Relaxed structures: W5GeSi9

The amount of Nb in W5GeSi9 was varied, by putting it in place of one W atom (site 1 of 5) in cells of 60, 30 and 15 atoms. In each cell the atoms and the lattice relaxed.

Nb substituting for W (site 1 of 5) in W5GeSi9 (I4mm), 5% Nb, relaxed in r2SCAN:
60
Lattice="-6.4505 0 0.0002 0 6.4505 -0.0002 1.6132 1.6132 -19.6542" pbc="T T T"
Nb -4.837 1.613 -19.623
W -1.612 1.613 -19.624
W -4.837 4.838 -19.624
W -1.612 4.838 -19.623
Si -3.217 3.233 -18.328
Si -0.007 3.233 -18.329
Si -3.217 6.443 -18.329
Si -0.007 6.443 -18.329
Si -4.837 1.613 -17.001
Si -1.612 1.613 -17.002
Si -4.837 4.838 -17.002
Si -1.612 4.838 -17.004
W -3.222 3.229 -15.7
W -0.003 3.229 -15.7
W -3.222 6.448 -15.7
W -0.003 6.448 -15.7
Si -4.837 1.613 -14.427
Si -1.612 1.613 -14.423
Si -4.838 4.838 -14.423
Si -1.612 4.838 -14.421
Si -3.225 3.226 -13.096
Si 0 3.226 -13.097
Si -3.225 6.451 -13.097
Si 0 6.451 -13.097
W -4.838 1.613 -11.805
W -1.612 1.613 -11.805
W -4.837 4.838 -11.805
W -1.612 4.838 -11.804
Si -3.225 3.226 -10.523
Si 0 3.226 -10.523
Si -3.225 6.451 -10.523
Si 0 6.451 -10.523
Si -4.837 1.613 -9.203
Si -1.612 1.613 -9.202
Si -4.837 4.838 -9.202
Si -1.612 4.838 -9.202
W -3.225 3.225 -7.915
W 0 3.225 -7.914
W -3.225 6.451 -7.914
W 0 6.451 -7.914
Si -4.838 1.613 -6.636
Si -1.613 1.613 -6.636
Si -4.838 4.838 -6.636
Si -1.613 4.838 -6.636
Ge -3.225 3.225 -5.232
Ge 0 3.225 -5.228
Ge -3.225 6.451 -5.228
Ge 0 6.451 -5.225
W -4.834 1.616 -3.889
W -1.616 1.616 -3.89
W -4.834 4.835 -3.89
W -1.616 4.835 -3.89
Si -3.225 3.225 -2.585
Si 0 3.225 -2.586
Si -3.225 6.45 -2.586
Si 0 6.45 -2.588
Si -4.831 1.619 -1.274
Si -1.619 1.619 -1.274
Si -4.831 4.831 -1.274
Si -1.619 4.831 -1.274

Nb substituting for W (site 1 of 5) in W5GeSi9 (I4mm), 5% Nb, relaxed in PBEsol:
60
Lattice="-6.4299 0.0003 0.0002 -0.0003 6.4299 -0.0002 1.6079 1.6079 -19.6787" pbc="T T T"
Nb -4.822 1.608 -19.649
W -1.607 1.608 -19.649
W -4.822 4.823 -19.649
W -1.607 4.823 -19.649
Si -3.209 3.221 -18.351
Si -0.005 3.221 -18.352
Si -3.209 6.425 -18.352
Si -0.005 6.425 -18.352
Si -4.822 1.608 -17.028
Si -1.607 1.608 -17.028
Si -4.822 4.823 -17.028
Si -1.607 4.823 -17.031
W -3.212 3.218 -15.721
W -0.003 3.218 -15.721
W -3.212 6.427 -15.721
W -0.003 6.427 -15.721
Si -4.822 1.608 -14.443
Si -1.607 1.608 -14.439
Si -4.822 4.823 -14.439
Si -1.607 4.823 -14.437
Si -3.215 3.215 -13.116
Si 0 3.215 -13.117
Si -3.215 6.43 -13.117
Si 0 6.43 -13.117
W -4.822 1.608 -11.819
W -1.607 1.608 -11.819
W -4.822 4.823 -11.819
W -1.607 4.823 -11.819
Si -3.215 3.215 -10.533
Si 0 3.215 -10.533
Si -3.215 6.43 -10.533
Si 0 6.43 -10.532
Si -4.822 1.608 -9.215
Si -1.607 1.608 -9.215
Si -4.822 4.823 -9.215
Si -1.607 4.823 -9.215
W -3.215 3.215 -7.923
W 0 3.215 -7.923
W -3.215 6.43 -7.923
W 0 6.43 -7.923
Si -4.822 1.608 -6.637
Si -1.607 1.608 -6.637
Si -4.822 4.823 -6.637
Si -1.608 4.823 -6.638
Ge -3.215 3.215 -5.24
Ge 0 3.215 -5.237
Ge -3.215 6.43 -5.237
Ge 0 6.43 -5.234
W -4.819 1.611 -3.894
W -1.611 1.611 -3.894
W -4.819 4.82 -3.894
W -1.611 4.819 -3.895
Si -3.215 3.215 -2.586
Si 0 3.215 -2.588
Si -3.215 6.43 -2.588
Si 0 6.43 -2.589
Si -4.817 1.613 -1.277
Si -1.612 1.613 -1.277
Si -4.817 4.818 -1.277
Si -1.613 4.818 -1.277

Nb substituting for W (site 1 of 5) in W5GeSi9 (I4mm), 5% Nb, relaxed in HSE06:
60
Lattice="-6.4366 0 0.0002 0 6.4366 -0.0002 1.6098 1.6098 -19.6401" pbc="T T T"
Nb -4.827 1.61 -19.61
W -1.609 1.61 -19.61
W -4.827 4.828 -19.61
W -1.609 4.828 -19.61
Si -3.212 3.225 -18.32
Si -0.005 3.225 -18.32
Si -3.212 6.431 -18.32
Si -0.005 6.431 -18.32
Si -4.827 1.61 -16.991
Si -1.609 1.61 -16.991
Si -4.827 4.828 -16.991
Si -1.609 4.828 -16.994
W -3.215 3.222 -15.689
W -0.003 3.222 -15.689
W -3.215 6.434 -15.689
W -0.003 6.434 -15.689
Si -4.827 1.61 -14.419
Si -1.609 1.609 -14.415
Si -4.827 4.828 -14.415
Si -1.609 4.828 -14.413
Si -3.218 3.219 -13.086
Si 0.001 3.219 -13.087
Si -3.218 6.437 -13.087
Si 0.001 6.437 -13.087
W -4.827 1.61 -11.796
W -1.609 1.61 -11.796
W -4.827 4.828 -11.796
W -1.609 4.828 -11.795
Si -3.218 3.219 -10.516
Si 0 3.219 -10.516
Si -3.218 6.437 -10.516
Si 0 6.437 -10.516
Si -4.827 1.61 -9.193
Si -1.609 1.61 -9.193
Si -4.827 4.828 -9.193
Si -1.609 4.828 -9.192
W -3.218 3.219 -7.907
W 0 3.219 -7.907
W -3.218 6.437 -7.907
W 0 6.437 -7.907
Si -4.827 1.609 -6.628
Si -1.609 1.609 -6.628
Si -4.827 4.828 -6.628
Si -1.609 4.828 -6.628
Ge -3.218 3.219 -5.227
Ge 0 3.218 -5.223
Ge -3.218 6.437 -5.223
Ge 0 6.437 -5.22
W -4.824 1.613 -3.888
W -1.612 1.612 -3.888
W -4.824 4.824 -3.888
W -1.612 4.824 -3.888
Si -3.218 3.218 -2.585
Si 0 3.218 -2.587
Si -3.218 6.437 -2.587
Si 0 6.437 -2.587
Si -4.822 1.615 -1.271
Si -1.614 1.615 -1.271
Si -4.822 4.822 -1.271
Si -1.614 4.822 -1.271

Nb substituting for W (site 1 of 5) in W5GeSi9 (I4mm), 10% Nb, relaxed in r2SCAN:
30
Lattice="-3.227 3.227 0 -3.227 -3.227 0 1.6135 1.6135 19.7093" pbc="T T T"
W -3.227 0 0.03
Nb 0 0 0.031
Si -1.613 -1.613 1.348
Si -1.613 1.613 1.348
Si -3.227 0 2.675
Si 0 0 2.673
W -1.613 -1.613 3.982
W -1.613 1.613 3.982
Si -3.227 0 5.258
Si 0 0 5.257
Si -1.613 -1.613 6.586
Si -1.613 1.613 6.586
W -3.227 0 7.877
W 0 0 7.877
Si -1.613 -1.613 9.158
Si -1.613 1.613 9.158
Si -3.227 0 10.479
Si 0 0 10.479
W -1.613 -1.613 11.767
W -1.613 1.613 11.767
Si -3.227 0 13.044
Si 0 0 13.044
Ge -1.613 -1.613 14.453
Ge -1.613 1.613 14.453
W -3.227 0 15.791
W 0 0 15.792
Si -1.613 -1.613 17.104
Si -1.613 1.613 17.104
Si -3.227 0 18.414
Si 0 0 18.414

Nb substituting for W (site 1 of 5) in W5GeSi9 (I4mm), 10% Nb, relaxed in PBEsol:
30
Lattice="-3.2165 3.2165 0 -3.2164 -3.2164 0 1.6082 1.6082 19.7311" pbc="T T T"
W -3.216 0 0.029
Nb 0 0 0.03
Si -1.608 -1.608 1.348
Si -1.608 1.608 1.348
Si -3.216 0 2.672
Si 0 0 2.669
W -1.608 -1.608 3.985
W -1.608 1.608 3.985
Si -3.216 0 5.265
Si 0 0 5.264
Si -1.608 -1.608 6.589
Si -1.608 1.608 6.589
W -3.216 0 7.886
W 0 0 7.886
Si -1.608 -1.608 9.172
Si -1.608 1.608 9.172
Si -3.216 0 10.49
Si 0 0 10.49
W -1.608 -1.608 11.782
W -1.608 1.608 11.782
Si -3.216 0 13.065
Si 0 0 13.065
Ge -1.608 -1.608 14.467
Ge -1.608 1.608 14.467
W -3.216 0 15.81
W 0 0 15.81
Si -1.608 -1.608 17.127
Si -1.608 1.608 17.125
Si -3.216 0 18.434
Si 0 0 18.434

Nb substituting for W (site 1 of 5) in W5GeSi9 (I4mm), 10% Nb, relaxed in HSE06:
30
Lattice="-3.2201 3.2201 0 -3.22 -3.22 0 1.61 1.61 19.6942" pbc="T T T"
W -3.22 0 0.029
Nb 0 0 0.03
Si -1.61 -1.61 1.342
Si -1.61 1.61 1.342
Si -3.22 0 2.672
Si 0 0 2.67
W -1.61 -1.61 3.979
W -1.61 1.61 3.979
Si 0 0 5.249
Si -3.22 0 5.251
Si -1.61 -1.61 6.582
Si -1.61 1.61 6.582
W -3.22 0 7.871
W 0 0 7.872
Si -1.61 -1.61 9.149
Si -1.61 1.61 9.149
Si -3.22 0 10.474
Si 0 0 10.474
W -1.61 -1.61 11.76
W -1.61 1.61 11.76
Si -3.22 0 13.036
Si 0 0 13.036
Ge -1.61 -1.61 14.444
Ge -1.61 1.61 14.444
W -3.22 0 15.778
W 0 0 15.778
Si -1.61 -1.61 17.09
Si -1.61 1.61 17.088
Si -3.22 0 18.404
Si 0 0 18.404

Nb substituting for W (site 1 of 5) in W5GeSi9 (I4mm), 20% Nb, relaxed in r2SCAN:
15
Lattice="0 -3.2316 0 -3.2316 0 0 1.6158 -1.6158 -19.8201" pbc="T T T"
Nb -1.616 -1.616 -19.791
Si 0 -3.232 -18.43
Si -1.616 -1.616 -17.101
W 0 -3.232 -15.78
Si -1.616 -1.616 -14.51
Si 0 -3.232 -13.183
W -1.616 -1.616 -11.886
Si 0 -3.232 -10.604
Si -1.616 -1.616 -9.285
W 0 -3.232 -7.997
Si -1.616 -1.616 -6.714
Ge 0 -3.232 -5.307
W -1.616 -1.616 -3.977
Si 0 -3.232 -2.654
Si -1.616 -1.616 -1.341

Nb substituting for W (site 1 of 5) in W5GeSi9 (I4mm), 20% Nb, relaxed in PBEsol:
15
Lattice="0 -3.2205 0 -3.2205 0 0 1.6102 -1.6102 -19.8341" pbc="T T T"
Nb -1.61 -1.61 -19.806
Si 0 -3.22 -18.449
Si -1.61 -1.61 -17.124
W 0 -3.22 -15.795
Si -1.61 -1.61 -14.523
Si 0 -3.22 -13.199
W -1.61 -1.61 -11.895
Si 0 -3.22 -10.608
Si -1.61 -1.61 -9.293
W 0 -3.22 -8.001
Si -1.61 -1.61 -6.709
Ge 0 -3.22 -5.309
W -1.61 -1.61 -3.977
Si 0 -3.22 -2.648
Si -1.61 -1.61 -1.337

Nb substituting for W (site 1 of 5) in W5GeSi9 (I4mm), 20% Nb, relaxed in HSE06:
15
Lattice="0 -3.2242 0 -3.2242 0 0 1.6121 -1.6121 -19.8051" pbc="T T T"
Nb -1.612 -1.612 -19.777
Si 0 -3.224 -18.421
Si -1.612 -1.612 -17.086
W 0 -3.224 -15.77
Si -1.612 -1.612 -14.501
Si 0 -3.224 -13.172
W -1.612 -1.612 -11.877
Si 0 -3.224 -10.597
Si -1.612 -1.612 -9.275
W 0 -3.224 -7.989
Si -1.612 -1.612 -6.707
Ge 0 -3.224 -5.302
W -1.612 -1.612 -3.973
Si 0 -3.224 -2.657
Si -1.612 -1.612 -1.337
